Relaxed structures: GaAl3N3As

In GaAl3N3As, every Al atom was replaced by B, Sc, In or Sb. Each began in the structure of GaAl3N3As, and the atoms and the lattice relaxed within its symmetry.

GaAl3N3As (P3m1), relaxed in BEEF-vdW (VASP):
{"group": "P3m1", "cell": {"a": 3.327, "c": 11.317}, "sites": [["Al", "1b", "1/3", "2/3", 0.049], ["Al", "1c", "2/3", "1/3", 0.2647], ["Al", "1c", "2/3", "1/3", 0.7101], ["As", "1c", "2/3", "1/3", 0.9317], ["Ga", "1b", "1/3", "2/3", 0.4879], ["N", "1b", "1/3", "2/3", 0.2169], ["N", "1b", "1/3", "2/3", 0.6662], ["N", "1c", "2/3", "1/3", 0.4335]]}

GaAl3N3As (P3m1), relaxed in SCAN (VASP):
{"group": "P3m1", "cell": {"a": 3.3, "c": 11.103}, "sites": [["Al", "1b", "1/3", "2/3", 0.0471], ["Al", "1c", "2/3", "1/3", 0.2648], ["Al", "1c", "2/3", "1/3", 0.7102], ["As", "1c", "2/3", "1/3", 0.9318], ["Ga", "1b", "1/3", "2/3", 0.488], ["N", "1b", "1/3", "2/3", 0.2171], ["N", "1b", "1/3", "2/3", 0.666], ["N", "1c", "2/3", "1/3", 0.435]]}

GaAl3N3As (P3m1), relaxed in HSE06 (our DFT code):
{"group": "P3m1", "cell": {"a": 3.307, "c": 11.075}, "sites": [["Al", "1b", "1/3", "2/3", 0.0462], ["Al", "1c", "2/3", "1/3", 0.2643], ["Al", "1c", "2/3", "1/3", 0.7112], ["As", "1c", "2/3", "1/3", 0.9323], ["Ga", "1b", "1/3", "2/3", 0.488], ["N", "1b", "1/3", "2/3", 0.2168], ["N", "1b", "1/3", "2/3", 0.666], ["N", "1c", "2/3", "1/3", 0.4352]]}

GaAl3N3As (P3m1), relaxed in HSE12s (our DFT code):
{"group": "P3m1", "cell": {"a": 3.296, "c": 11.038}, "sites": [["Al", "1b", "1/3", "2/3", 0.0465], ["Al", "1c", "2/3", "1/3", 0.2645], ["Al", "1c", "2/3", "1/3", 0.7108], ["As", "1c", "2/3", "1/3", 0.9324], ["Ga", "1b", "1/3", "2/3", 0.4878], ["N", "1b", "1/3", "2/3", 0.217], ["N", "1b", "1/3", "2/3", 0.6656], ["N", "1c", "2/3", "1/3", 0.4353]]}

GaB3N3As (P3m1), relaxed in HSE06 (our DFT code):
{"group": "P3m1", "cell": {"a": 2.935, "c": 9.742}, "sites": [["As", "1c", "2/3", "1/3", 0.9483], ["B", "1b", "1/3", "2/3", 0.039], ["B", "1c", "2/3", "1/3", 0.2531], ["B", "1c", "2/3", "1/3", 0.7371], ["Ga", "1b", "1/3", "2/3", 0.4871], ["N", "1b", "1/3", "2/3", 0.1993], ["N", "1b", "1/3", "2/3", 0.6876], ["N", "1c", "2/3", "1/3", 0.4086]]}

GaB3N3As (P3m1), relaxed in HSE12s (our DFT code):
{"group": "P3m1", "cell": {"a": 2.927, "c": 9.711}, "sites": [["As", "1c", "2/3", "1/3", 0.9484], ["B", "1b", "1/3", "2/3", 0.0392], ["B", "1c", "2/3", "1/3", 0.2533], ["B", "1c", "2/3", "1/3", 0.7368], ["Ga", "1b", "1/3", "2/3", 0.4868], ["N", "1b", "1/3", "2/3", 0.1996], ["N", "1b", "1/3", "2/3", 0.6872], ["N", "1c", "2/3", "1/3", 0.4089]]}

GaSc3N3As (P3m1), unstable to distortion according to a learned potential, relaxed in r2SCAN (our DFT code):
{"group": "P3m1", "cell": {"a": 3.573, "c": 11.674}, "sites": [["As", "1c", "2/3", "1/3", 0.9211], ["Ga", "1b", "1/3", "2/3", 0.4915], ["N", "1b", "1/3", "2/3", 0.2264], ["N", "1b", "1/3", "2/3", 0.6557], ["N", "1c", "2/3", "1/3", 0.456], ["Sc", "1b", "1/3", "2/3", 0.0416], ["Sc", "1c", "2/3", "1/3", 0.2754], ["Sc", "1c", "2/3", "1/3", 0.6924]]}

GaSc3N3As (P3m1), unstable to distortion according to a learned potential, relaxed in SCAN (VASP):
{"group": "P3m1", "cell": {"a": 3.577, "c": 11.675}, "sites": [["As", "1c", "2/3", "1/3", 0.9215], ["Ga", "1b", "1/3", "2/3", 0.4915], ["N", "1b", "1/3", "2/3", 0.2261], ["N", "1b", "1/3", "2/3", 0.656], ["N", "1c", "2/3", "1/3", 0.4559], ["Sc", "1b", "1/3", "2/3", 0.0417], ["Sc", "1c", "2/3", "1/3", 0.2747], ["Sc", "1c", "2/3", "1/3", 0.6926]]}

GaSc3N3As (P3m1), unstable to distortion according to a learned potential, relaxed in HSE06 (our DFT code):
{"group": "P3m1", "cell": {"a": 3.569, "c": 11.664}, "sites": [["As", "1c", "2/3", "1/3", 0.9218], ["Ga", "1b", "1/3", "2/3", 0.4914], ["N", "1b", "1/3", "2/3", 0.2267], ["N", "1b", "1/3", "2/3", 0.6556], ["N", "1c", "2/3", "1/3", 0.4551], ["Sc", "1b", "1/3", "2/3", 0.0419], ["Sc", "1c", "2/3", "1/3", 0.2747], ["Sc", "1c", "2/3", "1/3", 0.6929]]}

GaSc3N3As (P3m1), unstable to distortion according to a learned potential, relaxed in HSE12s (our DFT code):
{"group": "P3m1", "cell": {"a": 3.565, "c": 11.638}, "sites": [["As", "1c", "2/3", "1/3", 0.9219], ["Ga", "1b", "1/3", "2/3", 0.4913], ["N", "1b", "1/3", "2/3", 0.2271], ["N", "1b", "1/3", "2/3", 0.655], ["N", "1c", "2/3", "1/3", 0.4553], ["Sc", "1b", "1/3", "2/3", 0.0421], ["Sc", "1c", "2/3", "1/3", 0.275], ["Sc", "1c", "2/3", "1/3", 0.6923]]}

GaIn3N3As (P3m1), relaxed in SCAN (VASP):
{"group": "P3m1", "cell": {"a": 3.598, "c": 12.154}, "sites": [["As", "1c", "2/3", "1/3", 0.9237], ["Ga", "1b", "1/3", "2/3", 0.4934], ["In", "1b", "1/3", "2/3", 0.0411], ["In", "1c", "2/3", "1/3", 0.2737], ["In", "1c", "2/3", "1/3", 0.704], ["N", "1b", "1/3", "2/3", 0.2171], ["N", "1b", "1/3", "2/3", 0.6534], ["N", "1c", "2/3", "1/3", 0.4535]]}

GaIn3N3As (P3m1), relaxed in HSE06 (our DFT code):
{"group": "P3m1", "cell": {"a": 3.591, "c": 12.165}, "sites": [["As", "1c", "2/3", "1/3", 0.9235], ["Ga", "1b", "1/3", "2/3", 0.4935], ["In", "1b", "1/3", "2/3", 0.0417], ["In", "1c", "2/3", "1/3", 0.2737], ["In", "1c", "2/3", "1/3", 0.7041], ["N", "1b", "1/3", "2/3", 0.2173], ["N", "1b", "1/3", "2/3", 0.6532], ["N", "1c", "2/3", "1/3", 0.4529]]}

GaIn3N3As (P3m1), relaxed in HSE12s (our DFT code):
{"group": "P3m1", "cell": {"a": 3.579, "c": 12.127}, "sites": [["As", "1c", "2/3", "1/3", 0.9234], ["Ga", "1b", "1/3", "2/3", 0.4935], ["In", "1b", "1/3", "2/3", 0.042], ["In", "1c", "2/3", "1/3", 0.2738], ["In", "1c", "2/3", "1/3", 0.7038], ["N", "1b", "1/3", "2/3", 0.2176], ["N", "1b", "1/3", "2/3", 0.653], ["N", "1c", "2/3", "1/3", 0.4529]]}

GaSb3N3As (P3m1), unstable to distortion according to a learned potential, relaxed in PBEsol (our DFT code):
{"group": "P3m1", "cell": {"a": 3.599, "c": 13.313}, "sites": [["As", "1c", "2/3", "1/3", 0.9111], ["Ga", "1b", "1/3", "2/3", 0.4711], ["N", "1b", "1/3", "2/3", 0.3183], ["N", "1b", "1/3", "2/3", 0.6237], ["N", "1c", "2/3", "1/3", 0.492], ["Sb", "1b", "1/3", "2/3", 0.0336], ["Sb", "1c", "2/3", "1/3", 0.2531], ["Sb", "1c", "2/3", "1/3", 0.657]]}

GaSb3N3As (P3m1), unstable to distortion according to a learned potential, relaxed in BEEF-vdW (VASP):
{"group": "P3m1", "cell": {"a": 3.678, "c": 14.058}, "sites": [["As", "1c", "2/3", "1/3", 0.9163], ["Ga", "1b", "1/3", "2/3", 0.4718], ["N", "1b", "1/3", "2/3", 0.3239], ["N", "1b", "1/3", "2/3", 0.6153], ["N", "1c", "2/3", "1/3", 0.4896], ["Sb", "1b", "1/3", "2/3", 0.03], ["Sb", "1c", "2/3", "1/3", 0.2646], ["Sb", "1c", "2/3", "1/3", 0.6484]]}

GaSb3N3As (P3m1), unstable to distortion according to a learned potential, relaxed in SCAN (VASP):
{"group": "P3m1", "cell": {"a": 3.619, "c": 13.811}, "sites": [["As", "1c", "2/3", "1/3", 0.9186], ["Ga", "1b", "1/3", "2/3", 0.4707], ["N", "1b", "1/3", "2/3", 0.3227], ["N", "1b", "1/3", "2/3", 0.6147], ["N", "1c", "2/3", "1/3", 0.4883], ["Sb", "1b", "1/3", "2/3", 0.033], ["Sb", "1c", "2/3", "1/3", 0.2623], ["Sb", "1c", "2/3", "1/3", 0.6496]]}

GaSb3N3As (P3m1), unstable to distortion according to a learned potential, relaxed in HSE06 (our DFT code) (doubtful: this method may have relaxed the cell to another structure than the given one):
{"group": "P3m1", "cell": {"a": 3.677, "c": 14.107}, "sites": [["As", "1c", "2/3", "1/3", 0.9381], ["Ga", "1b", "1/3", "2/3", 0.4623], ["N", "1b", "1/3", "2/3", 0.3252], ["N", "1b", "1/3", "2/3", 0.5989], ["N", "1c", "2/3", "1/3", 0.4621], ["Sb", "1b", "1/3", "2/3", 0.0471], ["Sb", "1c", "2/3", "1/3", 0.2893], ["Sb", "1c", "2/3", "1/3", 0.637]]}

GaSb3N3As (P3m1), unstable to distortion according to a learned potential, relaxed in HSE12s (our DFT code) (doubtful: this method may have relaxed the cell to another structure than the given one):
{"group": "P3m1", "cell": {"a": 3.661, "c": 14.097}, "sites": [["As", "1c", "2/3", "1/3", 0.9378], ["Ga", "1b", "1/3", "2/3", 0.4624], ["N", "1b", "1/3", "2/3", 0.3257], ["N", "1b", "1/3", "2/3", 0.5987], ["N", "1c", "2/3", "1/3", 0.4621], ["Sb", "1b", "1/3", "2/3", 0.0467], ["Sb", "1c", "2/3", "1/3", 0.29], ["Sb", "1c", "2/3", "1/3", 0.6368]]}
